Relaxed structures: TiN

Hydrostatic pressure was applied to TiN. The atoms and the lattice relaxed at each pressure.

TiN (Fm-3m), at 9 GPa, relaxed in PBEsol (GPAW):
{"group": "Fm-3m", "cell": {"a": 4.171}, "sites": [["N", "4b", 0, 0, 0.5], ["Ti", "4a", 0, 0, 0]]}
